Relaxed structures: Ga3Al2Sb5

The amount of Bi in Ga3Al2Sb5 was varied, by putting it in place of one Sb atom (next to 4 Al) in cells of 50, 20 and 10 atoms. In each cell the atoms and the lattice relaxed.

Ga3Al2Sb5 (I-4m2), relaxed in LDA (Quantum ESPRESSO):
{"group": "I-4m2", "cell": {"a": 4.306, "c": 30.132}, "sites": [["Al", "4e", 0, 0, 0.3005], ["Ga", "2b", 0, 0, 0.5], ["Ga", "4e", 0, 0, 0.0992], ["Sb", "2c", 0, 0.5, 0.25], ["Sb", "4f", 0, 0.5, 0.0496], ["Sb", "4f", 0, 0.5, 0.649]]}

Ga3Al2Sb5 (I-4m2), relaxed in r2SCAN+rVV10 (VASP):
{"group": "I-4m2", "cell": {"a": 4.351, "c": 30.514}, "sites": [["Al", "4e", 0, 0, 0.1994], ["Ga", "2a", 0, 0, 0], ["Ga", "4e", 0, 0, 0.4009], ["Sb", "2d", 0, 0.5, 0.75], ["Sb", "4f", 0, 0.5, 0.149], ["Sb", "4f", 0, 0.5, 0.5496]]}

Bi substituting for Sb (next to 4 Al) in Ga3Al2Sb5 (I-4m2), 4% Bi, relaxed in PBE (VASP):
{"group": "I-4", "cell": {"a": 9.844, "c": 31.149}, "sites": [["Al", "4e", 0, 0, 0.3002], ["Al", "8g", 0.1007, 0.3004, 0.8003], ["Al", "8g", 0.102, 0.2959, 0.1988], ["Bi", "2c", 0, 0.5, 0.25], ["Ga", "2b", 0, 0, 0.5], ["Ga", "4e", 0, 0, 0.0992], ["Ga", "8g", 0.0992, 0.3001, 0.5994], ["Ga", "8g", 0.0999, 0.3002, 0.4004], ["Ga", "8g", 0.1, 0.2999, 0], ["Sb", "4f", 0, 0.5, 0.0498], ["Sb", "4f", 0, 0.5, 0.6496], ["Sb", "8g", 0.0985, 0.7997, 0.75], ["Sb", "8g", 0.1002, 0.7997, 0.9503], ["Sb", "8g", 0.1003, 0.801, 0.3506], ["Sb", "8g", 0.1004, 0.8009, 0.1494], ["Sb", "8g", 0.1005, 0.8, 0.5497]]}

Bi substituting for Sb (next to 4 Al) in Ga3Al2Sb5 (I-4m2), 10% Bi, relaxed in PBE (VASP):
{"group": "C222", "cell": {"a": 6.25, "b": 31.098, "c": 6.251}, "sites": [["Al", "8l", 0.246, 0.0513, 0.2459], ["Bi", "2c", 0, 0.5, 0.5], ["Ga", "4k", 0.25, 0.25, 0.2487], ["Ga", "8l", 0.2489, 0.3491, 0.7485], ["Sb", "2a", 0, 0, 0], ["Sb", "4g", 0, 0.2001, 0], ["Sb", "4g", 0, 0.3989, 0], ["Sb", "4h", 0, 0.101, 0.5], ["Sb", "4h", 0, 0.2993, 0.5]]}

Bi substituting for Sb (next to 4 Al) in Ga3Al2Sb5 (I-4m2), 20% Bi, relaxed in PBE (VASP):
10
Lattice="0 -4.4465 0 -4.4465 0 0 2.2232 -2.2232 -15.5416" pbc="T T T"
Sb 0 -2.223 -14.01
Ga -2.223 -2.223 -12.479
Sb -2.223 -4.446 -10.939
Al 0 -4.446 -9.4
Bi 0 -2.223 -7.771
Al -2.223 -2.223 -6.141
Sb -2.223 -4.446 -4.603
Ga 0 -4.446 -3.063
Sb 0 -2.223 -1.532
Ga -2.223 -2.223 0

Bi substituting for Sb (next to 4 Al) in Ga3Al2Sb5 (I-4m2), 20% Bi, relaxed in LDA (Quantum ESPRESSO):
10
Lattice="0 -4.3316 0 -4.3316 0 0 2.1658 -2.1658 -15.1588" pbc="T T T"
Sb 0 -2.166 -13.673
Ga -2.166 -2.166 -12.187
Sb -2.166 -4.332 -10.693
Al 0 -4.332 -9.181
Bi 0 -2.166 -7.579
Al -2.166 -2.166 -5.978
Sb -2.166 -4.332 -4.466
Ga 0 -4.332 -2.972
Sb 0 -2.166 -1.486
Ga -2.166 -2.166 0

Bi substituting for Sb (next to 4 Al) in Ga3Al2Sb5 (I-4m2), 20% Bi, relaxed in r2SCAN+rVV10 (VASP):
10
Lattice="0 -4.3739 0 -4.3739 0 0 2.187 -2.187 -15.3386" pbc="T T T"
Sb 0 -2.187 -13.832
Ga -2.187 -2.187 -12.325
Sb -2.187 -4.374 -10.809
Al 0 -4.374 -9.281
Bi 0 -2.187 -7.669
Al -2.187 -2.187 -6.058
Sb -2.187 -4.374 -4.529
Ga 0 -4.374 -3.014
Sb 0 -2.187 -1.507
Ga -2.187 -2.187 0
